Monoclinic Ba2Pt2Au2BiAsSb2 from first principles

Ba2Pt2Au2BiAsSb2 was built from BaPtAuBiSb (P21/m) by replacing 50% of the Bi by As in an ordered pattern.

Method
We optimised the atoms and lattice with plane-wave r2SCAN in VASP, keeping the symmetry. For comparison we relaxed it with PBEsol (VASP) and the machine-learned potential PET-OMat-S.

Computing times, on virtual CPUs of a shared Intel Xeon server
Method | k-points | One run
r2SCAN (VASP) | 6×6×3 | not given
PBEsol (VASP) | 6×6×3 | not given
rSCAN (GPAW) | 6×6×3 | 4.9 min on 8 CPUs
MS0 (VASP) | 6×6×3 | not given
PET-OMat-S | n/a | under 1 s on 1 CPU
One run is the wall time to compute the 10-atom cell from scratch, at fixed geometry with those k-points, plus any analysis of its bands, orbitals and charges, which differs between methods.

Optical values are for the mean permittivity over polarisations, from direct transitions, broadened by 0.1 eV or more, and lack excitons, local fields and phonons. They have a k-mesh of their own (8×8×4), which can leave them a few per cent off. Free electrons have Gaussian fillings of 0.2 eV here, and an assumed damping of 0.1 eV. In tests on known metals, the reflectance of orange or red light was typically 5 points off, but up to 30 in coloured ones such as copper and gold. In tests on known crystals, the index and extinction at 193 nm were typically 0.1 off, and at times 0.6. The k-mesh alone can make changes of about 3% in the density of states, so its trend here is hardly resolved.

Structure
The crystal is monoclinic (Pm). Its primitive cell in POSCAR format:
Ba2Pt2Au2BiAsSb2
1.0
4.8753 0 0.0522
0 4.8117 0
-0.2021 0 10.7247
Sb Ba Pt Au As Bi
2 2 2 2 1 1
Direct
0.7422 0.75 0.5064
0.2437 0.25 0.5045
0.24 0.75 0.2505
0.7439 0.25 0.7568
0.2439 0.75 0.6218
0.7423 0.25 0.3952
0.824 0.75 0.9917
0.2272 0.25 0.9839
0.2722 0.75 0.8546
0.7205 0.25 0.1345

Stability
At 0 K, PET-OMat-S finds no imaginary vibration in a supercell of 40 atoms. Its r2SCAN energy of mixing from BaPtAuBiSb and BaPtAuAsSb in the P21/m structure is +9 meV/atom.

Properties
Formation energy (eV/atom): r2SCAN gives −0.774, PBEsol gives −0.711, PET-OMat-S gives −0.687
Volume per atom (Å³): r2SCAN gives 25.16, PBEsol gives 24.31, PET-OMat-S gives 25.71
Reflectance at 589 nm (%): r2SCAN gives 46.0, PBEsol gives 46.4
Refractive index at 589 nm: r2SCAN gives 2.79, PBEsol gives 2.96
Extinction coefficient at 193 nm: r2SCAN gives 1.96, PBEsol gives 2.00
Bulk modulus (GPa): PET-OMat-S gives 68

It has no band gap in r2SCAN.